Relaxed structures: TiNbSi2

Superlattices of TiNbSi2 and ZrNbSi2 were built with (001) interfaces. Each has n planes of Ti and then n of Zr, and n was varied. Indices refer to the conventional cell of the ordered crystal (Immm). Each stands free: its atoms and lattice relaxed, so the two kinds of layer share one in-plane lattice. The two pure crystals are given unstrained, in the same structure.

ZrNbSi2 (Immm), unstable to distortion according to a learned potential, relaxed in PBE (VASP):
{"group": "Immm", "cell": {"a": 3.737, "b": 4.799, "c": 7.594}, "sites": [["Nb", "2b", 0, 0.5, 0.5], ["Si", "4i", 0, 0, 0.2459], ["Zr", "2d", 0, 0.5, 0]]}
